Relaxed structures: BaSrTi2O6

In BaSrTi2O6, every Ba atom was replaced by Ca, Sn or Pb. Each began in the structure of BaSrTi2O6, and the atoms and the lattice relaxed within its symmetry.

CaSrTi2O6 (Amm2), unstable to distortion according to a learned potential, relaxed in PBEsol (our DFT code):
{"group": "Amm2", "cell": {"a": 7.705, "b": 5.474, "c": 5.527}, "sites": [["Ca", "2a", 0, 0, 0.9606], ["O", "2a", 0, 0, 0.5276], ["O", "2b", 0.5, 0, 0.5166], ["O", "8f", 0.2455, 0.2463, 0.7687], ["Sr", "2b", 0.5, 0, 0.9947], ["Ti", "4c", 0.2474, 0, 0.4919]]}

SnSrTi2O6 (Amm2), unstable to distortion according to a learned potential, relaxed in PBEsol (our DFT code):
{"group": "Amm2", "cell": {"a": 7.747, "b": 5.537, "c": 5.652}, "sites": [["O", "2a", 0, 0, 0.5411], ["O", "2b", 0.5, 0, 0.5218], ["O", "8f", 0.2552, 0.2448, 0.777], ["Sn", "2a", 0, 0, 0.9278], ["Sr", "2b", 0.5, 0, 0.9907], ["Ti", "4c", 0.2527, 0, 0.4843]]}

SnSrTi2O6 (Amm2), unstable to distortion according to a learned potential, relaxed in r2SCAN (our DFT code):
{"group": "Amm2", "cell": {"a": 7.763, "b": 5.574, "c": 5.711}, "sites": [["O", "2a", 0, 0, 0.5439], ["O", "2b", 0.5, 0, 0.5224], ["O", "8f", 0.2552, 0.2457, 0.7792], ["Sn", "2a", 0, 0, 0.9195], ["Sr", "2b", 0.5, 0, 0.9911], ["Ti", "4c", 0.253, 0, 0.482]]}

PbSrTi2O6 (Amm2), unstable to distortion according to a learned potential, relaxed in PBEsol (our DFT code):
{"group": "Amm2", "cell": {"a": 7.787, "b": 5.541, "c": 5.591}, "sites": [["O", "2a", 0, 0, 0.5273], ["O", "2b", 0.5, 0, 0.5185], ["O", "8f", 0.2562, 0.248, 0.7695], ["Pb", "2a", 0, 0, 0.9648], ["Sr", "2b", 0.5, 0, 0.993], ["Ti", "4c", 0.2525, 0, 0.488]]}

PbSrTi2O6 (Amm2), unstable to distortion according to a learned potential, relaxed in r2SCAN (our DFT code):
{"group": "Amm2", "cell": {"a": 7.812, "b": 5.572, "c": 5.635}, "sites": [["O", "2a", 0, 0, 0.5294], ["O", "2b", 0.5, 0, 0.5191], ["O", "8f", 0.256, 0.2489, 0.7713], ["Pb", "2a", 0, 0, 0.9588], ["Sr", "2b", 0.5, 0, 0.9932], ["Ti", "4c", 0.2527, 0, 0.4861]]}

PbSrTi2O6 (Amm2), held on the lattice of BaSrTi2O6, relaxed in PBEsol (our DFT code):
{"group": "Amm2", "cell": {"a": 7.838, "b": 5.579, "c": 5.592}, "sites": [["O", "2a", 0, 0, 0.5276], ["O", "2b", 0.5, 0, 0.5185], ["O", "8f", 0.2563, 0.2482, 0.7708], ["Pb", "2a", 0, 0, 0.9622], ["Sr", "2b", 0.5, 0, 0.9919], ["Ti", "4c", 0.2527, 0, 0.4872]]}

PbSrTi2O6 (Amm2), held on the lattice of BaSrTi2O6, relaxed in PBE (VASP):
{"group": "Amm2", "cell": {"a": 7.918, "b": 5.68, "c": 5.712}, "sites": [["O", "2a", 0, 0, 0.531], ["O", "2b", 0.5, 0, 0.5217], ["O", "8f", 0.2553, 0.2494, 0.7748], ["Pb", "2a", 0, 0, 0.9522], ["Sr", "2b", 0.5, 0, 0.9876], ["Ti", "4c", 0.2525, 0, 0.483]]}

PbSrTi2O6 (Amm2), held on the lattice of BaSrTi2O6, relaxed in r2SCAN (our DFT code):
{"group": "Amm2", "cell": {"a": 7.871, "b": 5.618, "c": 5.637}, "sites": [["O", "2a", 0, 0, 0.5298], ["O", "2b", 0.5, 0, 0.5192], ["O", "8f", 0.2562, 0.2493, 0.7727], ["Pb", "2a", 0, 0, 0.9559], ["Sr", "2b", 0.5, 0, 0.992], ["Ti", "4c", 0.253, 0, 0.485]]}
